Relaxed structures: Cu5NiSn2

A uniaxial stress strained Cu5NiSn2 along [010]. Positive strain is tensile. Indices refer to the conventional cell of the ordered crystal (Pmm2). The atoms and the rest of the lattice relaxed, so that the only stress is the imposed one.

Cu5NiSn2 (Pmm2), -1.6% uniaxial strain along [010], relaxed in PBE:
{"group": "Pmm2", "cell": {"a": 4.346, "b": 5.325, "c": 4.903}, "sites": [["Cu", "1c", 0.5, 0, 0.7003], ["Cu", "2g", 0, 0.2538, 0.8496], ["Cu", "2h", 0.5, 0.2547, 0.1467], ["Ni", "1b", 0, 0.5, 0.3211], ["Sn", "1a", 0, 0, 0.3454], ["Sn", "1d", 0.5, 0.5, 0.6407]]}

Cu5NiSn2 (Pmm2), -0.8% uniaxial strain along [010], relaxed in PBE:
{"group": "Pmm2", "cell": {"a": 4.342, "b": 5.368, "c": 4.883}, "sites": [["Cu", "1c", 0.5, 0, 0.6995], ["Cu", "2g", 0, 0.254, 0.8489], ["Cu", "2h", 0.5, 0.255, 0.1474], ["Ni", "1b", 0, 0.5, 0.3218], ["Sn", "1a", 0, 0, 0.3442], ["Sn", "1d", 0.5, 0.5, 0.6421]]}

Cu5NiSn2 (Pmm2), +0.8% uniaxial strain along [010], relaxed in PBE:
{"group": "Pmm2", "cell": {"a": 4.335, "b": 5.455, "c": 4.84}, "sites": [["Cu", "1c", 0.5, 0, 0.698], ["Cu", "2g", 0, 0.2544, 0.8474], ["Cu", "2h", 0.5, 0.2552, 0.1489], ["Ni", "1b", 0, 0.5, 0.3229], ["Sn", "1a", 0, 0, 0.3417], ["Sn", "1d", 0.5, 0.5, 0.6449]]}

Cu5NiSn2 (Pmm2), +1.6% uniaxial strain along [010], relaxed in PBE:
{"group": "Pmm2", "cell": {"a": 4.331, "b": 5.498, "c": 4.818}, "sites": [["Cu", "1c", 0.5, 0, 0.6974], ["Cu", "2g", 0, 0.2547, 0.8466], ["Cu", "2h", 0.5, 0.2553, 0.1497], ["Ni", "1b", 0, 0.5, 0.3233], ["Sn", "1a", 0, 0, 0.3404], ["Sn", "1d", 0.5, 0.5, 0.6463]]}

Cu5NiSn2 (Pmm2), +1.6% uniaxial strain along [010], other dimensions held, relaxed in PBE:
{"group": "Pmm2", "cell": {"a": 4.338, "b": 5.498, "c": 4.863}, "sites": [["Cu", "1c", 0.5, 0, 0.7001], ["Cu", "2g", 0, 0.2545, 0.8475], ["Cu", "2h", 0.5, 0.2562, 0.1485], ["Ni", "1b", 0, 0.5, 0.322], ["Sn", "1a", 0, 0, 0.3415], ["Sn", "1d", 0.5, 0.5, 0.6443]]}
